Relaxed structures: P4S9

A uniaxial stress strained P4S9 along [100]. Positive strain is tensile. The atoms and the rest of the lattice relaxed, so that the only stress is the imposed one.

P4S9 (P21/c), relaxed in r2SCAN+D3(BJ):
{"group": "P2_1/c", "cell": {"a": 8.524, "b": 12.658, "c": 13.104, "beta": 113.62}, "sites": [["P", "4e", 0.0725, 0.1905, 0.475], ["P", "4e", 0.1733, 0.1026, 0.8382], ["P", "4e", 0.2978, 0.0912, 0.1221], ["P", "4e", 0.4916, 0.2336, 0.5096], ["S", "4e", 0.0087, 0.7177, 0.6721], ["S", "4e", 0.1035, 0.0197, 0.7042], ["S", "4e", 0.1117, 0.2036, 0.108], ["S", "4e", 0.2136, 0.0017, 0.974], ["S", "4e", 0.2951, 0.6684, 0.9714], ["S", "4e", 0.3099, 0.1196, 0.5003], ["S", "4e", 0.3337, 0.5004, 0.7454], ["S", "4e", 0.4073, 0.1764, 0.8628], ["S", "4e", 0.4696, 0.6664, 0.3539]]}

P4S9 (P21/c), relaxed in rVV10:
{"group": "P2_1/c", "cell": {"a": 8.504, "b": 12.689, "c": 13.064, "beta": 113.7}, "sites": [["P", "4e", 0.0668, 0.1892, 0.4736], ["P", "4e", 0.1736, 0.1012, 0.8353], ["P", "4e", 0.2991, 0.0898, 0.1242], ["P", "4e", 0.4949, 0.2318, 0.5103], ["S", "4e", 0.0132, 0.7172, 0.6761], ["S", "4e", 0.1053, 0.0172, 0.6991], ["S", "4e", 0.1077, 0.2023, 0.1088], ["S", "4e", 0.2149, 0.5013, 0.4734], ["S", "4e", 0.2892, 0.6643, 0.9699], ["S", "4e", 0.3094, 0.117, 0.5005], ["S", "4e", 0.335, 0.5028, 0.7493], ["S", "4e", 0.4118, 0.1768, 0.8609], ["S", "4e", 0.464, 0.6667, 0.3505]]}

P4S9 (P21/c), relaxed in r2SCAN+D4:
{"group": "P2_1/c", "cell": {"a": 8.566, "b": 12.709, "c": 13.172, "beta": 113.67}, "sites": [["P", "4e", 0.0734, 0.1907, 0.4749], ["P", "4e", 0.1737, 0.1031, 0.8387], ["P", "4e", 0.297, 0.0916, 0.1213], ["P", "4e", 0.4908, 0.2339, 0.5098], ["S", "4e", 0.0073, 0.7179, 0.6717], ["S", "4e", 0.1037, 0.0208, 0.7053], ["S", "4e", 0.1122, 0.2039, 0.1073], ["S", "4e", 0.2132, 0.0026, 0.9737], ["S", "4e", 0.2966, 0.6692, 0.9706], ["S", "4e", 0.3099, 0.1202, 0.5002], ["S", "4e", 0.3325, 0.0002, 0.2438], ["S", "4e", 0.4067, 0.1765, 0.8635], ["S", "4e", 0.4712, 0.6663, 0.3547]]}

P4S9 (P21/c), relaxed in HSE06+D3(BJ):
{"group": "P2_1/c", "cell": {"a": 8.389, "b": 12.431, "c": 12.805, "beta": 112.9}, "sites": [["P", "4e", 0.0732, 0.1901, 0.478], ["P", "4e", 0.1738, 0.1005, 0.8382], ["P", "4e", 0.299, 0.0891, 0.1247], ["P", "4e", 0.493, 0.2348, 0.509], ["S", "4e", 0.0095, 0.7166, 0.6709], ["S", "4e", 0.104, 0.0168, 0.7016], ["S", "4e", 0.1117, 0.2022, 0.1124], ["S", "4e", 0.2144, 0.5021, 0.4754], ["S", "4e", 0.292, 0.6688, 0.9747], ["S", "4e", 0.3119, 0.1187, 0.5017], ["S", "4e", 0.3344, 0.504, 0.75], ["S", "4e", 0.4091, 0.1741, 0.8606], ["S", "4e", 0.4668, 0.6646, 0.3521]]}

P4S9 (P21/c), -2% uniaxial strain along [100], relaxed in r2SCAN+D3(BJ):
{"group": "P2_1/c", "cell": {"a": 8.361, "b": 12.807, "c": 13.086, "beta": 113.41}, "sites": [["P", "4e", 0.065, 0.1928, 0.4741], ["P", "4e", 0.1747, 0.1036, 0.8388], ["P", "4e", 0.2994, 0.0938, 0.1228], ["P", "4e", 0.4925, 0.231, 0.5094], ["S", "4e", 0.0141, 0.7155, 0.6722], ["S", "4e", 0.1067, 0.2029, 0.1079], ["S", "4e", 0.1072, 0.0208, 0.7057], ["S", "4e", 0.2177, 0.0045, 0.9753], ["S", "4e", 0.2923, 0.6637, 0.9717], ["S", "4e", 0.3047, 0.1203, 0.4993], ["S", "4e", 0.3377, 0.0034, 0.2465], ["S", "4e", 0.4107, 0.1795, 0.863], ["S", "4e", 0.4655, 0.6703, 0.3538]]}

P4S9 (P21/c), -2% uniaxial strain along [100], relaxed in rVV10:
{"group": "P2_1/c", "cell": {"a": 8.333, "b": 12.858, "c": 13.055, "beta": 113.61}, "sites": [["P", "4e", 0.0581, 0.1917, 0.4716], ["P", "4e", 0.1752, 0.1023, 0.8355], ["P", "4e", 0.3005, 0.0927, 0.1245], ["P", "4e", 0.4956, 0.229, 0.51], ["S", "4e", 0.0194, 0.7148, 0.6772], ["S", "4e", 0.1018, 0.2017, 0.1078], ["S", "4e", 0.1096, 0.0182, 0.7004], ["S", "4e", 0.2193, 0.0019, 0.9744], ["S", "4e", 0.2866, 0.6588, 0.9698], ["S", "4e", 0.3034, 0.1179, 0.499], ["S", "4e", 0.339, 0.0016, 0.2501], ["S", "4e", 0.4156, 0.1802, 0.8611], ["S", "4e", 0.4597, 0.671, 0.3505]]}

P4S9 (P21/c), -2% uniaxial strain along [100], relaxed in r2SCAN+D4:
{"group": "P2_1/c", "cell": {"a": 8.401, "b": 12.857, "c": 13.155, "beta": 113.43}, "sites": [["P", "4e", 0.066, 0.1929, 0.4742], ["P", "4e", 0.175, 0.1042, 0.8395], ["P", "4e", 0.2986, 0.0941, 0.122], ["P", "4e", 0.4918, 0.2313, 0.5096], ["S", "4e", 0.0127, 0.7159, 0.6715], ["S", "4e", 0.1073, 0.2032, 0.1073], ["S", "4e", 0.1074, 0.0219, 0.707], ["S", "4e", 0.2171, 0.0054, 0.9751], ["S", "4e", 0.2937, 0.6645, 0.971], ["S", "4e", 0.3049, 0.1209, 0.4994], ["S", "4e", 0.3364, 0.004, 0.245], ["S", "4e", 0.4101, 0.1796, 0.8638], ["S", "4e", 0.4672, 0.6702, 0.3545]]}

P4S9 (P21/c), -2% uniaxial strain along [100], relaxed in HSE06+D3(BJ):
{"group": "P2_1/c", "cell": {"a": 8.218, "b": 12.633, "c": 12.79, "beta": 113.0}, "sites": [["P", "4e", 0.0628, 0.1936, 0.4746], ["P", "4e", 0.1749, 0.1017, 0.8372], ["P", "4e", 0.3008, 0.0923, 0.1244], ["P", "4e", 0.4929, 0.2315, 0.508], ["S", "4e", 0.0169, 0.7134, 0.6735], ["S", "4e", 0.105, 0.201, 0.1103], ["S", "4e", 0.108, 0.0179, 0.7016], ["S", "4e", 0.2193, 0.0015, 0.9756], ["S", "4e", 0.2903, 0.6627, 0.9751], ["S", "4e", 0.304, 0.12, 0.4989], ["S", "4e", 0.3399, 0.0009, 0.2506], ["S", "4e", 0.4125, 0.1779, 0.8601], ["S", "4e", 0.4625, 0.6698, 0.3523]]}

P4S9 (P21/c), -1% uniaxial strain along [100], relaxed in r2SCAN+D3(BJ):
{"group": "P2_1/c", "cell": {"a": 8.446, "b": 12.689, "c": 13.094, "beta": 113.31}, "sites": [["P", "4e", 0.0704, 0.1907, 0.4762], ["P", "4e", 0.1735, 0.103, 0.8395], ["P", "4e", 0.298, 0.0921, 0.1231], ["P", "4e", 0.4925, 0.2329, 0.5099], ["S", "4e", 0.0106, 0.7174, 0.6705], ["S", "4e", 0.1039, 0.0201, 0.7059], ["S", "4e", 0.11, 0.2037, 0.1093], ["S", "4e", 0.2146, 0.0025, 0.9753], ["S", "4e", 0.2931, 0.6672, 0.9716], ["S", "4e", 0.3092, 0.1195, 0.5009], ["S", "4e", 0.3342, 0.0007, 0.2463], ["S", "4e", 0.4086, 0.1773, 0.8633], ["S", "4e", 0.4679, 0.6674, 0.3537]]}

P4S9 (P21/c), -1% uniaxial strain along [100], relaxed in rVV10:
{"group": "P2_1/c", "cell": {"a": 8.418, "b": 12.759, "c": 13.051, "beta": 113.53}, "sites": [["P", "4e", 0.0629, 0.1903, 0.4737], ["P", "4e", 0.1739, 0.1015, 0.836], ["P", "4e", 0.2997, 0.0911, 0.1249], ["P", "4e", 0.4951, 0.2307, 0.5102], ["S", "4e", 0.0163, 0.7161, 0.6756], ["S", "4e", 0.1051, 0.202, 0.1094], ["S", "4e", 0.1062, 0.0174, 0.7003], ["S", "4e", 0.2167, 0.5, 0.4745], ["S", "4e", 0.2881, 0.662, 0.9703], ["S", "4e", 0.3068, 0.1175, 0.5003], ["S", "4e", 0.3368, 0.5009, 0.7503], ["S", "4e", 0.4131, 0.1781, 0.8611], ["S", "4e", 0.462, 0.6685, 0.3503]]}

P4S9 (P21/c), -1% uniaxial strain along [100], relaxed in r2SCAN+D4:
{"group": "P2_1/c", "cell": {"a": 8.487, "b": 12.74, "c": 13.163, "beta": 113.35}, "sites": [["P", "4e", 0.0713, 0.1909, 0.4762], ["P", "4e", 0.1738, 0.1035, 0.8401], ["P", "4e", 0.2972, 0.0924, 0.1223], ["P", "4e", 0.4917, 0.2332, 0.5101], ["S", "4e", 0.0092, 0.7177, 0.6699], ["S", "4e", 0.1041, 0.0211, 0.7071], ["S", "4e", 0.1105, 0.204, 0.1086], ["S", "4e", 0.214, 0.0034, 0.9751], ["S", "4e", 0.2945, 0.668, 0.9709], ["S", "4e", 0.3092, 0.1201, 0.501], ["S", "4e", 0.333, 0.0013, 0.2448], ["S", "4e", 0.408, 0.1774, 0.8641], ["S", "4e", 0.4695, 0.6672, 0.3544]]}

P4S9 (P21/c), -1% uniaxial strain along [100], relaxed in HSE06+D3(BJ):
{"group": "P2_1/c", "cell": {"a": 8.302, "b": 12.533, "c": 12.795, "beta": 112.93}, "sites": [["P", "4e", 0.0678, 0.1921, 0.4765], ["P", "4e", 0.1742, 0.101, 0.8378], ["P", "4e", 0.3001, 0.0907, 0.1247], ["P", "4e", 0.4927, 0.2331, 0.5083], ["S", "4e", 0.0135, 0.7148, 0.6721], ["S", "4e", 0.1058, 0.0172, 0.7016], ["S", "4e", 0.1084, 0.2014, 0.1116], ["S", "4e", 0.2169, 0.5004, 0.4757], ["S", "4e", 0.2914, 0.6657, 0.9753], ["S", "4e", 0.3077, 0.1195, 0.5002], ["S", "4e", 0.3378, 0.5016, 0.7506], ["S", "4e", 0.4105, 0.1759, 0.8603], ["S", "4e", 0.4646, 0.6674, 0.3522]]}

P4S9 (P21/c), +1% uniaxial strain along [100], relaxed in r2SCAN+D3(BJ):
{"group": "P2_1/c", "cell": {"a": 8.616, "b": 12.547, "c": 13.121, "beta": 113.62}, "sites": [["P", "4e", 0.0781, 0.1885, 0.4768], ["P", "4e", 0.1728, 0.1019, 0.8389], ["P", "4e", 0.2965, 0.0895, 0.1223], ["P", "4e", 0.4917, 0.2356, 0.5105], ["S", "4e", 0.0047, 0.7195, 0.6707], ["S", "4e", 0.1011, 0.0191, 0.7044], ["S", "4e", 0.1151, 0.2045, 0.1091], ["S", "4e", 0.2108, 0.5003, 0.4739], ["S", "4e", 0.2957, 0.672, 0.9704], ["S", "4e", 0.3144, 0.119, 0.5019], ["S", "4e", 0.3303, 0.5031, 0.745], ["S", "4e", 0.4058, 0.1741, 0.8634], ["S", "4e", 0.4718, 0.6633, 0.3537]]}

P4S9 (P21/c), +1% uniaxial strain along [100], relaxed in rVV10:
{"group": "P2_1/c", "cell": {"a": 8.588, "b": 12.594, "c": 13.065, "beta": 113.66}, "sites": [["P", "4e", 0.0714, 0.1878, 0.4755], ["P", "4e", 0.1729, 0.1003, 0.836], ["P", "4e", 0.2982, 0.0881, 0.1247], ["P", "4e", 0.4945, 0.2336, 0.5109], ["S", "4e", 0.01, 0.7182, 0.6746], ["S", "4e", 0.1028, 0.0164, 0.6992], ["S", "4e", 0.1108, 0.2027, 0.1103], ["S", "4e", 0.2128, 0.5033, 0.4736], ["S", "4e", 0.2904, 0.6674, 0.9696], ["S", "4e", 0.3127, 0.1167, 0.5019], ["S", "4e", 0.3329, 0.5053, 0.7496], ["S", "4e", 0.4098, 0.1747, 0.8613], ["S", "4e", 0.4661, 0.6641, 0.35]]}

P4S9 (P21/c), +1% uniaxial strain along [100], relaxed in r2SCAN+D4:
{"group": "P2_1/c", "cell": {"a": 8.658, "b": 12.599, "c": 13.191, "beta": 113.68}, "sites": [["P", "4e", 0.079, 0.1887, 0.4766], ["P", "4e", 0.1731, 0.1025, 0.8394], ["P", "4e", 0.2957, 0.0898, 0.1214], ["P", "4e", 0.491, 0.2359, 0.5107], ["S", "4e", 0.0033, 0.7198, 0.6703], ["S", "4e", 0.1015, 0.0202, 0.7055], ["S", "4e", 0.1157, 0.2048, 0.1083], ["S", "4e", 0.2103, 0.0006, 0.9735], ["S", "4e", 0.2971, 0.6728, 0.9696], ["S", "4e", 0.3145, 0.1196, 0.5018], ["S", "4e", 0.3291, 0.5025, 0.7433], ["S", "4e", 0.4053, 0.1743, 0.8642], ["S", "4e", 0.4734, 0.6632, 0.3544]]}

P4S9 (P21/c), +1% uniaxial strain along [100], relaxed in HSE06+D3(BJ):
{"group": "P2_1/c", "cell": {"a": 8.47, "b": 12.346, "c": 12.827, "beta": 112.95}, "sites": [["P", "4e", 0.0778, 0.1884, 0.4786], ["P", "4e", 0.1738, 0.1001, 0.8383], ["P", "4e", 0.2977, 0.0877, 0.1241], ["P", "4e", 0.4933, 0.2363, 0.5096], ["S", "4e", 0.0057, 0.7183, 0.6705], ["S", "4e", 0.1028, 0.0165, 0.7012], ["S", "4e", 0.1144, 0.2029, 0.1124], ["S", "4e", 0.212, 0.5036, 0.4746], ["S", "4e", 0.2924, 0.6716, 0.9738], ["S", "4e", 0.3157, 0.1182, 0.5026], ["S", "4e", 0.3309, 0.5063, 0.7489], ["S", "4e", 0.4083, 0.1724, 0.861], ["S", "4e", 0.4688, 0.6621, 0.3521]]}

P4S9 (P21/c), +2% uniaxial strain along [100], relaxed in r2SCAN+D3(BJ):
{"group": "P2_1/c", "cell": {"a": 8.701, "b": 12.459, "c": 13.142, "beta": 113.66}, "sites": [["P", "4e", 0.083, 0.1869, 0.4779], ["P", "4e", 0.1728, 0.1014, 0.8393], ["P", "4e", 0.2955, 0.088, 0.1221], ["P", "4e", 0.492, 0.2373, 0.5113], ["S", "4e", 0.0008, 0.721, 0.6699], ["S", "4e", 0.0999, 0.0187, 0.7044], ["S", "4e", 0.1181, 0.2052, 0.1095], ["S", "4e", 0.2089, 0.5019, 0.4736], ["S", "4e", 0.2962, 0.675, 0.9694], ["S", "4e", 0.3183, 0.1185, 0.5031], ["S", "4e", 0.3275, 0.5055, 0.7443], ["S", "4e", 0.4049, 0.1724, 0.864], ["S", "4e", 0.4737, 0.6608, 0.3535]]}

P4S9 (P21/c), +2% uniaxial strain along [100], relaxed in rVV10:
{"group": "P2_1/c", "cell": {"a": 8.673, "b": 12.494, "c": 13.078, "beta": 113.61}, "sites": [["P", "4e", 0.0768, 0.1861, 0.4772], ["P", "4e", 0.1728, 0.0996, 0.8368], ["P", "4e", 0.2972, 0.0864, 0.1249], ["P", "4e", 0.4948, 0.2354, 0.5117], ["S", "4e", 0.006, 0.7197, 0.6732], ["S", "4e", 0.1013, 0.0158, 0.6994], ["S", "4e", 0.1141, 0.2034, 0.1113], ["S", "4e", 0.2106, 0.5053, 0.4736], ["S", "4e", 0.291, 0.6706, 0.9688], ["S", "4e", 0.3168, 0.1162, 0.5033], ["S", "4e", 0.3299, 0.508, 0.7492], ["S", "4e", 0.4087, 0.1727, 0.8618], ["S", "4e", 0.4682, 0.6613, 0.3498]]}

P4S9 (P21/c), +2% uniaxial strain along [100], relaxed in r2SCAN+D4:
{"group": "P2_1/c", "cell": {"a": 8.744, "b": 12.512, "c": 13.211, "beta": 113.74}, "sites": [["P", "4e", 0.0839, 0.1871, 0.4776], ["P", "4e", 0.1732, 0.102, 0.8397], ["P", "4e", 0.2948, 0.0883, 0.1212], ["P", "4e", 0.4912, 0.2376, 0.5115], ["S", "4e", 0.0005, 0.2213, 0.8304], ["S", "4e", 0.1003, 0.0197, 0.7054], ["S", "4e", 0.1186, 0.2054, 0.1087], ["S", "4e", 0.2084, 0.5009, 0.4732], ["S", "4e", 0.2976, 0.6757, 0.9685], ["S", "4e", 0.3183, 0.1192, 0.503], ["S", "4e", 0.3263, 0.5049, 0.7426], ["S", "4e", 0.4044, 0.1726, 0.8647], ["S", "4e", 0.4753, 0.6606, 0.3542]]}

P4S9 (P21/c), +2% uniaxial strain along [100], relaxed in HSE06+D3(BJ):
{"group": "P2_1/c", "cell": {"a": 8.554, "b": 12.268, "c": 12.852, "beta": 113.08}, "sites": [["P", "4e", 0.0826, 0.1867, 0.4788], ["P", "4e", 0.1741, 0.1, 0.8381], ["P", "4e", 0.2964, 0.0863, 0.1233], ["P", "4e", 0.4937, 0.2377, 0.5103], ["S", "4e", 0.0017, 0.7202, 0.6706], ["S", "4e", 0.1021, 0.0165, 0.7006], ["S", "4e", 0.117, 0.2037, 0.1118], ["S", "4e", 0.2099, 0.5049, 0.4735], ["S", "4e", 0.2926, 0.6743, 0.9724], ["S", "4e", 0.3196, 0.1175, 0.5035], ["S", "4e", 0.3273, 0.5085, 0.7473], ["S", "4e", 0.4078, 0.1711, 0.8614], ["S", "4e", 0.4709, 0.6597, 0.3521]]}

P4S9 (P21/c), +2% uniaxial strain along [100], other dimensions held, relaxed in r2SCAN+D3(BJ):
{"group": "P2_1/c", "cell": {"a": 8.702, "b": 12.64, "c": 13.162, "beta": 114.03}, "sites": [["P", "4e", 0.0801, 0.189, 0.4747], ["P", "4e", 0.1731, 0.103, 0.8371], ["P", "4e", 0.2949, 0.0895, 0.1201], ["P", "4e", 0.491, 0.2366, 0.5107], ["S", "4e", 0.0022, 0.7203, 0.6731], ["S", "4e", 0.1014, 0.0211, 0.7025], ["S", "4e", 0.1158, 0.2044, 0.1063], ["S", "4e", 0.2094, 0.001, 0.9713], ["S", "4e", 0.2975, 0.6738, 0.9687], ["S", "4e", 0.3154, 0.1204, 0.5015], ["S", "4e", 0.3273, 0.503, 0.742], ["S", "4e", 0.4053, 0.1741, 0.8633], ["S", "4e", 0.4742, 0.6624, 0.3542]]}

P4S9 (P21/c), +2% uniaxial strain along [100], other dimensions held, relaxed in rVV10:
{"group": "P2_1/c", "cell": {"a": 8.673, "b": 12.69, "c": 13.106, "beta": 114.13}, "sites": [["P", "4e", 0.0732, 0.1884, 0.4734], ["P", "4e", 0.1735, 0.1015, 0.8343], ["P", "4e", 0.2968, 0.0881, 0.1226], ["P", "4e", 0.4939, 0.2343, 0.5115], ["S", "4e", 0.0075, 0.7191, 0.6772], ["S", "4e", 0.1034, 0.0184, 0.6973], ["S", "4e", 0.1113, 0.2024, 0.1074], ["S", "4e", 0.2116, 0.502, 0.471], ["S", "4e", 0.2921, 0.6687, 0.9672], ["S", "4e", 0.3135, 0.118, 0.5017], ["S", "4e", 0.33, 0.5053, 0.7466], ["S", "4e", 0.4096, 0.175, 0.8614], ["S", "4e", 0.4685, 0.6633, 0.3504]]}

P4S9 (P21/c), +2% uniaxial strain along [100], other dimensions held, relaxed in r2SCAN+D4:
{"group": "P2_1/c", "cell": {"a": 8.744, "b": 12.689, "c": 13.224, "beta": 114.04}, "sites": [["P", "4e", 0.0812, 0.1891, 0.4748], ["P", "4e", 0.1734, 0.1035, 0.8376], ["P", "4e", 0.2941, 0.0897, 0.1193], ["P", "4e", 0.4903, 0.2371, 0.5109], ["S", "4e", 0.0006, 0.7206, 0.6725], ["S", "4e", 0.1015, 0.0221, 0.7035], ["S", "4e", 0.1164, 0.2046, 0.1058], ["S", "4e", 0.2088, 0.0018, 0.971], ["S", "4e", 0.2989, 0.6748, 0.968], ["S", "4e", 0.3158, 0.1211, 0.5016], ["S", "4e", 0.3258, 0.5026, 0.7404], ["S", "4e", 0.4047, 0.1742, 0.8639], ["S", "4e", 0.4759, 0.662, 0.3551]]}

P4S9 (P21/c), +2% uniaxial strain along [100], other dimensions held, relaxed in HSE06+D3(BJ):
{"group": "P2_1/c", "cell": {"a": 8.554, "b": 12.438, "c": 12.844, "beta": 113.38}, "sites": [["P", "4e", 0.0784, 0.1901, 0.477], ["P", "4e", 0.1736, 0.1003, 0.8369], ["P", "4e", 0.2973, 0.0875, 0.1231], ["P", "4e", 0.4912, 0.2371, 0.5095], ["S", "4e", 0.0047, 0.7176, 0.6726], ["S", "4e", 0.1023, 0.0173, 0.6995], ["S", "4e", 0.1152, 0.202, 0.1108], ["S", "4e", 0.2117, 0.5029, 0.4731], ["S", "4e", 0.2961, 0.6728, 0.973], ["S", "4e", 0.3145, 0.12, 0.5018], ["S", "4e", 0.3308, 0.5062, 0.7477], ["S", "4e", 0.4065, 0.1721, 0.8607], ["S", "4e", 0.471, 0.6618, 0.3522]]}
